Relaxed structures: VSn2Pt2Se10

One point defect at a time was put into VSn2Pt2Se10: V-on-Pt antisite; V interstitial. The perfect cell has 45 atoms. Its lattice was held, and the atoms relaxed.

VSn2Pt2Se10 (P-3m1), spin-polarized, relaxed in rVV10:
{"group": "P-3m1", "cell": {"a": 3.825, "c": 28.118}, "sites": [["Pt", "2c", 0, 0, 0.0914], ["Se", "2d", "1/3", "2/3", 0.1385], ["Se", "2d", "1/3", "2/3", 0.3522], ["Se", "2d", "1/3", "2/3", 0.549], ["Se", "2d", "1/3", "2/3", 0.7651], ["Se", "2d", "1/3", "2/3", 0.9551], ["Sn", "2c", 0, 0, 0.294], ["V", "1b", 0, 0, 0.5]]}

A neutral V-on-Pt antisite in VSn2Pt2Se10 (P-3m1), 45-atom cell, spin-polarized, relaxed in rVV10:
{"group": "P31m", "cell": {"a": 6.626, "c": 28.118}, "sites": [["Pt", "1a", 0, 0, 0.0924], ["Pt", "2b", "1/3", "2/3", 0.0919], ["Pt", "2b", "1/3", "2/3", 0.9097], ["Se", "3c", 0, 0.3294, 0.9567], ["Se", "3c", 0, 0.3304, 0.7649], ["Se", "3c", 0, 0.3337, 0.3515], ["Se", "3c", 0, 0.334, 0.139], ["Se", "3c", 0, 0.3347, 0.5485], ["Se", "3c", 0, 0.6644, 0.6479], ["Se", "3c", 0, 0.6669, 0.8615], ["Se", "3c", 0, 0.6671, 0.2344], ["Se", "3c", 0, 0.668, 0.0455], ["Se", "3c", 0, 0.6688, 0.4504], ["Sn", "1a", 0, 0, 0.2934], ["Sn", "1a", 0, 0, 0.7052], ["Sn", "2b", "1/3", "2/3", 0.2933], ["Sn", "2b", "1/3", "2/3", 0.7066], ["V", "1a", 0, 0, 0.493], ["V", "1a", 0, 0, 0.9063], ["V", "2b", "1/3", "2/3", 0.5029]]}

A neutral V interstitial in VSn2Pt2Se10 (P-3m1), 45-atom cell, spin-polarized, relaxed in rVV10:
{"group": "P31m", "cell": {"a": 6.626, "c": 28.118}, "sites": [["Pt", "1a", 0, 0, 0.0877], ["Pt", "1a", 0, 0, 0.9084], ["Pt", "2b", "1/3", "2/3", 0.0886], ["Pt", "2b", "1/3", "2/3", 0.9085], ["Se", "3c", 0, 0.315, 0.3509], ["Se", "3c", 0, 0.3306, 0.1353], ["Se", "3c", 0, 0.3331, 0.9549], ["Se", "3c", 0, 0.3332, 0.768], ["Se", "3c", 0, 0.3373, 0.5518], ["Se", "3c", 0, 0.651, 0.2296], ["Se", "3c", 0, 0.6654, 0.0419], ["Se", "3c", 0, 0.6663, 0.651], ["Se", "3c", 0, 0.6664, 0.8615], ["Se", "3c", 0, 0.6743, 0.4538], ["Sn", "1a", 0, 0, 0.2806], ["Sn", "1a", 0, 0, 0.7091], ["Sn", "2b", "1/3", "2/3", 0.2913], ["Sn", "2b", "1/3", "2/3", 0.709], ["V", "1a", 0, 0, 0.4075], ["V", "1a", 0, 0, 0.5142], ["V", "2b", "1/3", "2/3", 0.5015]]}
